Relaxed structures: La3Cu4Al4

In La3Cu4Al4, one Cu atom in 12 was replaced by Co, Ni or Zn. All runs used one cell of 33 atoms, in which the atoms and the lattice relaxed.

La3Cu4Al4 (I-42m), relaxed in r2SCAN:
{"group": "I-42m", "cell": {"a": 7.697, "c": 7.694}, "sites": [["Al", "8i", 0.1339, 0.1339, 0.8656], ["Cu", "8i", 0.1849, 0.1849, 0.1849], ["La", "2b", 0, 0, 0.5], ["La", "4c", 0, 0.5, 0]]}

La3Cu4Al4 (I-42m), relaxed in PBEsol:
{"group": "I-42m", "cell": {"a": 7.629, "c": 7.629}, "sites": [["Al", "8i", 0.135, 0.135, 0.8645], ["Cu", "8i", 0.1845, 0.1845, 0.1843], ["La", "2b", 0, 0, 0.5], ["La", "4c", 0, 0.5, 0]]}

La3Cu4Al4 (I-42m), relaxed in HSE06:
{"group": "I-42m", "cell": {"a": 7.737, "c": 7.73}, "sites": [["Al", "8i", 0.1339, 0.1339, 0.1341], ["Cu", "8i", 0.1853, 0.1853, 0.8143], ["La", "2b", 0, 0, 0.5], ["La", "4c", 0, 0.5, 0]]}

Co substituting for Cu in La3Cu4Al4 (I-42m), 1 in 12, relaxed in r2SCAN:
33
Lattice="0.0538 -0.0651 -7.6831 -0.0538 7.6831 0.0651 11.533 3.7283 -3.8897" pbc="T T T"
La 11.407 7.383 -11.338
Al 10.54 10.334 -10.538
Co 10.264 5.073 -10.163
Cu 6.34 6.149 -9.087
Cu 9.119 9.026 -9.079
Al 8.832 6.476 -8.76
Al 6.681 8.603 -8.672
La 11.407 3.898 -7.853
La 3.855 7.468 -7.768
La 3.81 3.646 -7.689
La 7.641 3.716 -7.515
Al 1.138 0.875 -6.743
Al 8.665 8.549 -6.687
Al 6.681 6.564 -6.633
Cu 6.145 8.967 -6.269
Cu 1.441 6.134 -6.228
Cu 9.119 6.157 -6.21
Cu 2.408 2.343 -5.275
Cu 5.28 5.197 -5.255
Cu 9.988 9.956 -5.28
Al 4.998 2.767 -4.851
Al 10.54 4.698 -4.902
Al 2.858 4.752 -4.872
La 3.757 7.612 -3.906
La 7.587 7.786 -3.836
La 0.026 3.952 -3.666
La 7.784 4.004 -3.614
Al 2.858 2.746 -2.866
Al 4.859 4.838 -2.78
Cu 5.28 2.363 -2.421
Cu 2.453 5.226 -2.392
Cu 1.441 1.39 -1.484
Al 0.916 6.555 -1.063

Co substituting for Cu in La3Cu4Al4 (I-42m), 1 in 12, relaxed in PBEsol:
33
Lattice="0.0573 -0.0699 -7.6161 -0.0573 7.6161 0.0699 11.4407 3.6872 -3.859" pbc="T T T"
La 11.316 7.306 -11.243
Al 10.447 10.222 -10.44
Co 10.207 5.016 -10.077
Cu 6.303 6.09 -9.003
Cu 9.04 8.931 -8.997
Al 8.776 6.398 -8.694
Al 6.618 8.525 -8.604
La 11.316 3.849 -7.786
La 3.823 7.392 -7.7
La 3.785 3.611 -7.615
La 7.584 3.679 -7.458
Al 1.151 0.868 -6.678
Al 6.618 6.489 -6.567
Al 8.594 8.471 -6.621
Cu 1.422 6.07 -6.185
Cu 9.04 6.095 -6.161
Cu 6.096 8.88 -6.213
Cu 2.405 2.32 -5.226
Cu 5.231 5.151 -5.195
Cu 9.902 9.864 -5.228
Al 10.447 4.653 -4.87
Al 4.972 2.734 -4.812
Al 2.825 4.719 -4.83
La 3.728 7.547 -3.865
La 7.527 7.704 -3.797
La 0.019 3.91 -3.636
La 7.715 3.967 -3.58
Al 2.825 2.716 -2.828
Al 4.828 4.806 -2.74
Cu 5.231 2.351 -2.395
Cu 2.431 5.174 -2.373
Cu 1.422 1.361 -1.476
Al 0.908 6.483 -1.064

Co substituting for Cu in La3Cu4Al4 (I-42m), 1 in 12, relaxed in HSE06:
33
Lattice="0.0395 -0.0515 -7.7207 -0.0395 7.7207 0.0515 11.5856 3.7754 -3.8939" pbc="T T T"
La 11.46 7.464 -11.39
Al 10.583 10.435 -10.582
Co 10.283 5.11 -10.228
Cu 6.365 6.208 -9.131
Cu 9.165 9.109 -9.123
Al 8.897 6.517 -8.821
Al 6.711 8.672 -8.719
La 11.46 3.949 -7.874
La 3.865 7.531 -7.807
La 3.83 3.686 -7.721
La 7.665 3.755 -7.552
Al 1.108 0.898 -6.771
Al 6.711 6.62 -6.667
Al 8.695 8.615 -6.724
Cu 1.453 6.17 -6.253
Cu 6.159 9.029 -6.31
Cu 9.165 6.216 -6.229
Cu 2.388 2.372 -5.298
Cu 5.314 5.241 -5.281
Cu 10.038 10.022 -5.316
Al 5.014 2.797 -4.872
Al 2.879 4.794 -4.887
Al 10.583 4.757 -4.904
La 3.791 7.669 -3.932
La 7.626 7.838 -3.863
La 0.035 3.982 -3.688
La 7.823 4.028 -3.641
Al 2.879 2.783 -2.876
Al 4.885 4.885 -2.784
Cu 5.314 2.388 -2.428
Cu 2.472 5.279 -2.39
Cu 1.453 1.416 -1.499
Al 0.922 6.603 -1.066

Ni substituting for Cu in La3Cu4Al4 (I-42m), 1 in 12, relaxed in r2SCAN:
33
Lattice="0.0236 -0.0206 -7.6845 -0.0236 7.6845 0.0206 11.5341 3.7966 -3.8673" pbc="T T T"
La 11.48 7.571 -11.433
Al 10.514 10.454 -10.522
Ni 10.202 5.178 -10.15
Cu 6.314 6.218 -9.11
Cu 9.116 9.077 -9.107
Al 8.799 6.561 -8.766
Al 6.667 8.668 -8.706
La 11.48 3.895 -7.757
La 3.832 3.756 -7.691
La 3.843 7.589 -7.739
La 7.669 3.79 -7.611
Al 1.072 0.968 -6.696
Al 6.667 6.622 -6.659
Al 8.686 8.641 -6.687
Cu 9.116 6.221 -6.251
Cu 6.208 9.051 -6.277
Cu 1.427 6.215 -6.249
Cu 2.418 2.39 -5.274
Cu 5.274 5.241 -5.267
Cu 10.044 10.044 -5.284
Al 4.931 2.802 -4.862
Al 2.831 4.822 -4.878
Al 10.514 4.806 -4.874
La 3.809 7.658 -3.887
La 7.646 7.738 -3.853
La 0.012 3.911 -3.753
La 7.729 3.931 -3.733
Al 2.831 2.786 -2.842
Al 4.865 4.863 -2.801
Cu 5.274 2.397 -2.423
Cu 2.439 5.255 -2.409
Cu 1.427 1.415 -1.449
Al 0.968 6.611 -1.053

Ni substituting for Cu in La3Cu4Al4 (I-42m), 1 in 12, relaxed in PBEsol:
33
Lattice="0.0241 -0.0219 -7.6189 -0.0241 7.6189 0.0219 11.4364 3.7624 -3.8347" pbc="T T T"
La 11.383 7.504 -11.34
Al 10.417 10.351 -10.423
Ni 10.123 5.126 -10.068
Cu 6.269 6.166 -9.028
Cu 9.036 8.989 -9.027
Al 8.736 6.492 -8.702
Al 6.602 8.6 -8.639
La 11.383 3.855 -7.69
La 3.81 7.521 -7.673
La 3.801 3.725 -7.62
La 7.606 3.757 -7.55
Al 1.075 0.967 -6.63
Al 6.602 6.555 -6.594
Al 8.616 8.572 -6.622
Cu 1.412 6.161 -6.206
Cu 9.036 6.167 -6.205
Cu 6.157 8.97 -6.225
Cu 2.407 2.373 -5.224
Cu 5.226 5.196 -5.212
Cu 9.957 9.961 -5.233
Al 4.898 2.771 -4.826
Al 2.798 4.793 -4.84
Al 10.417 4.771 -4.843
La 3.777 7.596 -3.85
La 7.582 7.666 -3.818
La 0.01 3.873 -3.724
La 7.661 3.897 -3.7
Al 2.798 2.757 -2.804
Al 4.831 4.833 -2.764
Cu 5.226 2.385 -2.401
Cu 2.419 5.205 -2.392
Cu 1.412 1.391 -1.436
Al 0.964 6.544 -1.053

Ni substituting for Cu in La3Cu4Al4 (I-42m), 1 in 12, relaxed in HSE06:
33
Lattice="0.0187 -0.0162 -7.7206 -0.0187 7.7206 0.0162 11.5905 3.8242 -3.8803" pbc="T T T"
La 11.533 7.625 -11.484
Al 10.563 10.524 -10.567
Ni 10.256 5.205 -10.204
Cu 6.343 6.253 -9.156
Cu 9.164 9.132 -9.155
Al 8.858 6.583 -8.825
Al 6.701 8.715 -8.747
La 11.533 3.925 -7.784
La 3.859 7.639 -7.77
La 3.851 3.786 -7.724
La 7.701 3.813 -7.649
Al 1.062 0.981 -6.723
Al 6.701 6.662 -6.694
Al 8.724 8.686 -6.723
Cu 1.437 6.245 -6.271
Cu 9.164 6.254 -6.277
Cu 6.232 9.103 -6.305
Cu 2.418 2.406 -5.299
Cu 5.307 5.276 -5.293
Cu 10.09 10.095 -5.314
Al 4.949 2.821 -4.884
Al 10.563 4.842 -4.884
Al 2.849 4.853 -4.897
La 3.832 7.701 -3.903
La 7.682 7.776 -3.875
La 0.014 3.932 -3.773
La 7.765 3.948 -3.756
Al 2.849 2.807 -2.852
Al 4.89 4.894 -2.811
Cu 5.307 2.411 -2.429
Cu 2.452 5.292 -2.412
Cu 1.437 1.433 -1.459
Al 0.971 6.648 -1.057

Zn substituting for Cu in La3Cu4Al4 (I-42m), 1 in 12, relaxed in r2SCAN:
33
Lattice="-0.0084 0.007 -7.7104 0.0084 7.7104 -0.007 11.563 3.8713 -3.8462" pbc="T T T"
Al 10.527 10.512 -10.53
Zn 10.08 5.342 -10.093
Cu 6.233 6.312 -9.123
Cu 9.122 9.152 -9.125
Al 8.646 6.755 -8.68
Al 6.654 8.778 -8.75
La 11.55 7.654 -7.78
La 3.87 3.891 -7.707
La 7.729 3.882 -7.735
La 3.857 7.759 -7.676
Al 1.042 1.058 -6.66
Al 6.654 6.685 -6.657
Al 8.776 8.779 -6.656
Cu 1.426 6.297 -6.296
Cu 9.122 6.31 -6.282
Cu 6.323 9.155 -6.28
Cu 2.456 2.438 -5.279
Cu 5.271 5.282 -5.273
Cu 10.176 10.164 -5.27
Al 4.881 2.822 -4.896
Al 2.809 4.907 -4.882
Al 10.527 4.905 -4.923
La 7.694 3.814 -3.903
La 0.049 7.627 -3.851
La 3.878 7.721 -3.833
La 7.738 7.693 -3.842
Al 2.809 2.835 -2.81
Al 4.891 4.888 -2.829
Cu 5.271 2.444 -2.435
Cu 2.409 5.279 -2.439
Cu 1.426 1.421 -1.421
Al 1.072 6.701 -1.016
La 0.049 3.867 -0.091

Zn substituting for Cu in La3Cu4Al4 (I-42m), 1 in 12, relaxed in PBEsol:
33
Lattice="-0.0069 0.0051 -7.6432 0.0069 7.6432 -0.0051 11.4671 3.8344 -3.8138" pbc="T T T"
Al 10.433 10.407 -10.431
Zn 10.001 5.288 -10.009
Cu 6.187 6.258 -9.038
Cu 9.041 9.071 -9.04
Al 6.591 8.708 -8.678
Al 8.585 6.687 -8.61
La 7.663 3.846 -7.664
La 11.455 7.591 -7.706
La 3.835 3.851 -7.642
La 3.826 7.685 -7.612
Al 1.045 1.051 -6.597
Al 6.591 6.618 -6.589
Al 8.711 8.708 -6.588
Cu 1.41 6.244 -6.242
Cu 9.041 6.256 -6.226
Cu 6.274 9.07 -6.227
Cu 2.436 2.418 -5.231
Cu 5.221 5.228 -5.227
Cu 10.099 10.075 -5.222
Al 4.85 2.785 -4.863
Al 2.778 4.867 -4.85
Al 10.433 4.865 -4.889
La 7.633 3.78 -3.868
La 0.046 7.566 -3.818
La 3.842 7.65 -3.802
La 7.67 7.627 -3.807
Al 2.778 2.798 -2.781
Al 4.86 4.851 -2.797
Cu 5.221 2.421 -2.42
Cu 2.399 5.228 -2.42
Cu 1.41 1.406 -1.405
Al 1.073 6.631 -1.017
La 0.046 3.83 -0.082

Zn substituting for Cu in La3Cu4Al4 (I-42m), 1 in 12, relaxed in HSE06:
33
Lattice="-0.0081 0.008 -7.7496 0.0081 7.7496 -0.008 11.6198 3.8909 -3.8667" pbc="T T T"
Al 10.578 10.566 -10.587
Zn 10.128 5.377 -10.139
Cu 6.263 6.339 -9.176
Cu 9.17 9.205 -9.177
Al 6.684 8.824 -8.797
Al 8.686 6.796 -8.719
La 7.768 3.904 -7.772
La 11.606 7.7 -7.815
La 3.89 3.903 -7.746
La 3.875 7.789 -7.727
Al 1.057 1.062 -6.696
Al 6.684 6.718 -6.691
Al 8.817 8.824 -6.692
Cu 1.438 6.325 -6.327
Cu 9.17 6.339 -6.311
Cu 6.349 9.203 -6.313
Cu 2.47 2.448 -5.31
Cu 5.3 5.311 -5.305
Cu 10.221 10.212 -5.303
Al 4.912 2.838 -4.92
Al 2.822 4.93 -4.908
Al 10.578 4.928 -4.949
La 7.734 3.842 -3.915
La 0.045 7.677 -3.874
La 7.776 7.735 -3.862
La 3.898 7.761 -3.863
Al 2.822 2.85 -2.827
Al 4.913 4.913 -2.845
Cu 5.3 2.453 -2.447
Cu 2.417 5.309 -2.449
Cu 1.438 1.43 -1.433
Al 1.073 6.733 -1.024
La 0.045 3.884 -0.081
